Relaxed structures: CoSbS

In CoSbS, one Co atom in 8 was replaced by Mn, Fe or Ga. All runs used one cell of 24 atoms, in which the atoms and the lattice relaxed.

Mn substituting for Co in CoSbS (Pmn21), 1 in 8, spin-polarized, relaxed in PBEsol:
24
Lattice="0 4.8525 5.785 0 -4.845 5.7789 7.0632 4.8487 0.0031" pbc="T T T"
Sb 0 0.174 2.146
Co 1.761 3.454 2.882
Co 5.279 3.452 2.885
S 0 -2.619 3.701
S 0 2.235 3.696
S 3.521 2.226 3.692
Sb 1.754 -0.208 5.027
Sb 5.291 -0.17 5.026
Sb 5.309 4.641 5.03
Sb 1.772 4.679 5.03
Co 0 -3.455 5.78
Co 3.518 1.395 5.771
Mn 0 1.463 5.773
Co 3.546 6.244 5.774
S 1.771 -2.236 6.588
S 1.773 2.641 6.595
S 5.293 2.613 6.591
S 5.29 7.49 6.598
Sb 0 0.19 7.912
Sb 3.524 0.19 7.925
Sb 3.539 5.038 7.928
Co 1.784 3.456 8.667
Co 5.302 3.457 8.664
S 3.542 2.229 9.474

Fe substituting for Co in CoSbS (Pmn21), 1 in 8, relaxed in PBEsol (doubtful):
24
Lattice="0 4.8238 5.7585 0 -4.8222 5.7571 7.0856 4.823 0.0007" pbc="T T T"
Sb 0 0.176 2.135
Co 1.764 3.433 2.873
Co 5.306 3.434 2.868
S 0 -2.601 3.68
S 0 2.218 3.696
S 3.54 2.217 3.678
Sb 1.76 -0.173 5.009
Sb 5.314 -0.179 5.014
Sb 1.772 4.644 5.014
Sb 5.326 4.65 5.01
Fe 0 1.406 5.747
Co 3.55 1.39 5.749
Co 3.536 6.213 5.75
Co 0 -3.432 5.754
S 1.772 -2.216 6.559
S 1.755 2.596 6.551
S 5.314 2.607 6.56
S 5.331 7.419 6.552
Sb 0 0.183 7.876
Sb 3.538 0.178 7.89
Sb 3.547 5.001 7.891
Co 1.78 3.435 8.626
Co 5.322 3.434 8.631
S 3.545 2.218 9.436

Ga substituting for Co in CoSbS (Pmn21), 1 in 8, relaxed in PBEsol:
24
Lattice="0 4.8514 5.8113 0 -4.8676 5.8248 7.2518 4.8595 -0.0067" pbc="T T T"
Sb 0 0.11 2.188
Co 5.402 3.445 2.898
Co 1.825 3.476 2.897
S 0 2.327 3.53
S 3.621 2.224 3.705
S 0 -2.641 3.751
Sb 5.324 4.608 5.044
Sb 1.928 -0.252 5.05
Sb 5.435 -0.158 5.064
Sb 1.817 4.702 5.057
Co 3.658 1.37 5.817
Ga 0 1.501 5.768
Co 3.593 6.23 5.81
Co 0 -3.505 5.861
S 1.826 -2.263 6.622
S 5.426 2.596 6.615
S 1.96 2.672 6.631
S 5.292 7.532 6.624
Sb 3.628 0.158 7.989
Sb 3.624 5.018 7.982
Sb 0 0.129 8.068
Co 1.85 3.437 8.716
Co 5.427 3.468 8.715
S 3.631 2.216 9.523
